Crystal record: Ti5Co (P4/mmm)

This crystal was built from Ti5Ru (P4/mmm) by replacing Ru by Co.

The geometry is from r2SCAN (our DFT code, 500 eV cutoff) under symmetry constraints. Values from the hybrid HSE06 (our DFT code), PBEsol (our DFT code) and the machine-learned potential PET-OMat-S follow a separate relaxation.

Computing times, on virtual CPUs of a shared AMD EPYC server
Method | k-points | One run
r2SCAN (our DFT code) | 11×11×3 | 64 s on 1 CPU
PBEsol (our DFT code) | 11×11×3 | 37 s on 1 CPU
r2SCAN+SOC (VASP) | 11×11×3 | not given
revTPSS (VASP) | 11×11×3 | not given
HSE06 (our DFT code) | 9×9×3 | 2.7 min on 6 CPUs
PET-OMat-S | n/a | under 1 s on 1 CPU
One run is the wall time to compute the 6-atom cell from scratch, at fixed geometry with those k-points, plus any analysis of its bands, orbitals and charges, which differs between methods.

r2SCAN tends to overstate a metal's moments. HSE06 tends to make a metal's bands too wide and its moments too large, so a GGA is often nearer to measurement. The density of states is a broadened average over interpolated bands, and can be 20% or more from the value at the Fermi level itself. The spins were started parallel, and another order may lie lower.

Property | r2SCAN | HSE06 | PBEsol | PET-OMat-S
Formation energy (eV/atom) | −0.103 | −0.114 | −0.129 | −0.121
Spin moment per atom (μB) | 0.04 | 0.00 | 0.04 | n/a
Volume per atom (Å³) | 15.90 | 16.07 | 15.24 | 15.82
Bulk modulus (GPa) | n/a | n/a | 132 | 116
Density of states at E_F (states/eV per atom) | 1.12 | 0.78 | 1.20 | n/a
Shear modulus (GPa) | n/a | n/a | 50 | 45
Debye temperature from elasticity (K) | n/a | n/a | 410 | 390
Highest phonon at Γ (cm⁻¹) | 298 | n/a | 298 | 282

It has no band gap in r2SCAN, and the states at the Fermi level are mainly Ti d. It has none in HSE06 either.

At 0 K, r2SCAN finds no imaginary vibration at the zone centre.

The crystal is tetragonal (P4/mmm). Its primitive cell in fractional coordinates:
a, b, c = 2.973, 2.973, 10.794 Å; α, β, γ = 90°, 90°, 90°
Ti 0 0 0
Ti 0 0 0.3612
Ti 0 0 0.6388
Ti 0.5 0.5 0.1857
Ti 0.5 0.5 0.8143
Co 0.5 0.5 0.5